Computed properties of Ni3Ag3Sn2 (Pm)

The starting structure is that of Ag3Sn (Pmmn), with half of the Ag replaced by Ni in one ordered arrangement.

Method
PBEsol: plane-wave DFT (VASP), gave the structure
PET-OMat-S: machine-learned potential, relaxed for itself

Computing times, on virtual CPUs of a shared server
Method | k-points | One run
PBEsol (VASP) | 7×8×7 | 3.8 min on 2 CPUs
PET-OMat-S | n/a | under 1 s on 1 CPU
One run is the wall time to compute the 8-atom cell from scratch, at fixed geometry with those k-points, plus any analysis of its bands, orbitals and charges, which differs between methods.

The density of states is a broadened average over interpolated bands, and can be 20% or more from the value at the Fermi level itself. The properties listed below are for a state with no moment on Ni.

Properties
Formation energy (eV/atom): PBEsol gives −0.014, PET-OMat-S gives 0.019
Volume per atom (Å³): PBEsol gives 15.39, PET-OMat-S gives 16.21
Bulk modulus (GPa): PET-OMat-S gives 99
Density of states at E_F (states/eV per atom): PBEsol gives 0.48

It has no band gap in PBEsol.

Stability
At 0 K, PET-OMat-S finds no imaginary vibration in a supercell of 64 atoms.

Structure
The crystal is monoclinic (Pm). Its primitive cell in extended XYZ format, in Å:
8
Lattice="5.224 0 0.0017 0 -4.3335 0 0.2975 0 -5.4385" pbc="T T T"
Ni 3.46 0 -2.629
Ni 1.356 0 -4.228
Ni 4.165 -2.167 -1.116
Ag 1.505 -2.167 -0.201
Ag 4.891 -2.167 -3.747
Ag 0.633 0 -1.674
Sn 3.853 0 -5.299
Sn 2.223 -2.167 -2.854